FeTi2BiO6 (I4mm)

FeTi2BiO6 was built from ScTi2BiO6 (Cm; itself made from BiFeO3 by substitution) by replacing Sc by Fe.

We optimised the atoms and lattice with plane-wave r2SCAN in VASP, keeping the symmetry. For comparison we relaxed it with PBEsol (VASP) and the machine-learned potential PET-OMat-S.

Computing times, on virtual CPUs of a shared Intel Xeon server
Method | k-points | One run
r2SCAN (VASP) | 8×8×8 | 3.6 min on 16 CPUs
PBEsol (VASP) | 8×8×8 | 2.1 min on 12 CPUs
PET-OMat-S | n/a | under 1 s on 1 CPU
One run is the wall time to compute the 10-atom cell from scratch, at fixed geometry with those k-points, plus any analysis of its bands, orbitals and charges, which differs between methods.

r2SCAN tends to overstate a metal's moments. r2SCAN often misses the gap of magnetic compounds like this one. The density of states is a broadened average over interpolated bands, and can be 20% or more from the value at the Fermi level itself. The spins were started parallel, and another order may lie lower.

The crystal is tetragonal (I4mm). Its primitive cell in POSCAR format:
FeTi2BiO6
1.0
2.6558 -2.6815 -0.37
2.6558 2.6815 -0.37
-1.2945 0 10.1421
O Fe Ti Bi
6 1 2 1
Direct
0.9198 0.4198 0.4533
0.4198 0.9198 0.4533
0.2779 0.2779 0.1694
0.1501 0.6501 0.9137
0.6501 0.1501 0.9137
0.0363 0.0363 0.6861
0.3709 0.3709 0.3555
0.9466 0.9466 0.5068
0.1892 0.1892 0.9921
0.5849 0.5849 0.7834

Property | r2SCAN | PBEsol | PET-OMat-S
Formation energy (eV/atom) | −2.346 | n/a | n/a
Spin moment per atom (μB) | 0.49 | 0.36 | n/a
Volume per atom (Å³) | 14.19 | n/a | 14.53
Density of states at E_F (states/eV per atom) | 0.27 | 0.55 | n/a

It has no band gap in r2SCAN, and the states at the Fermi level are mainly Ti d. PBEsol+DMFT in the program w2dynamics has no result, as it moved more charge than its fixed density allows.

At 0 K, PET-OMat-S finds a vibration that is very soft or unstable.